Relaxed structures: Ge2SiN4

One point defect at a time was put into Ge2SiN4: N vacancy (site 2 of 4); Ge-on-Si antisite; Li interstitial. The perfect cell has 28 atoms. Its lattice was held, and the atoms relaxed.

A neutral N vacancy (site 2 of 4) in Ge2SiN4 (Cc), 28-atom cell, spin-polarized, relaxed in PBEsol (VASP):
27
Lattice="-0.004 -4.7252 -4.716 -0.004 4.7252 -4.716 6.7284 0 0.0056" pbc="T T T"
N 3.12 -0.013 -9.249
Ge 4.095 1.124 -8.133
Si 0.007 -0.556 -7.643
N 3.546 -2.077 -7.079
N 5.29 0.201 -6.996
N 1.44 -0.018 -6.823
Ge 1.898 1.831 -6.658
Ge 5.034 -2.943 -6.47
Ge 2.503 -1.177 -5.863
Ge 5.925 3.519 -5.879
Si 5.041 0.537 -5.295
N 4.813 2.262 -5.091
N 1.527 -2.447 -4.907
N 1.888 2.068 -4.805
N 5.17 -2.671 -4.654
N 0.23 4.479 -4.658
N 3.581 -0.253 -4.628
N 6.466 0.006 -4.458
Ge 3.35 2.931 -4.165
Ge 6.69 -1.794 -4.12
Ge 0.818 1.211 -3.586
Si 3.318 -0.457 -2.889
N 6.528 2.45 -2.652
N 0.261 -2.097 -2.366
N 1.879 0.353 -2.309
N 4.817 -0.032 -2.1
Si 1.67 0.567 -0.567

A neutral Li interstitial in Ge2SiN4 (Cc), 28-atom cell, relaxed in PBEsol (VASP):
29
Lattice="-0.004 -4.7252 -4.716 -0.004 4.7252 -4.716 6.7284 0 0.0056" pbc="T T T"
N 3.092 0.008 -9.183
Ge 4.225 1.142 -8.257
Si 6.693 -0.608 -7.689
N 3.447 -2.097 -7.103
N 5.24 0.191 -6.96
N 1.375 0.036 -6.849
Ge 1.806 1.888 -6.625
Li 6.693 1.044 -6.024
Ge 2.407 -1.205 -5.898
Ge 5.812 3.552 -5.879
Si 4.845 0.482 -5.203
N 1.462 -2.479 -4.956
N 4.82 2.221 -4.97
N 5.167 -2.622 -4.767
N 1.785 2.092 -4.789
N 0.168 4.488 -4.668
N 3.424 -0.257 -4.64
N 6.394 0.006 -4.463
Ge 6.666 -1.802 -4.171
Ge 3.295 2.929 -4.173
Ge 0.819 1.158 -3.507
Si 3.332 -0.535 -2.915
N 3.308 -2.247 -2.654
N 6.547 2.439 -2.622
N 0.146 -2.105 -2.381
N 1.866 0.192 -2.273
N 4.778 0.011 -2.143
Ge 4.991 1.811 -1.837
Si 1.646 0.541 -0.555
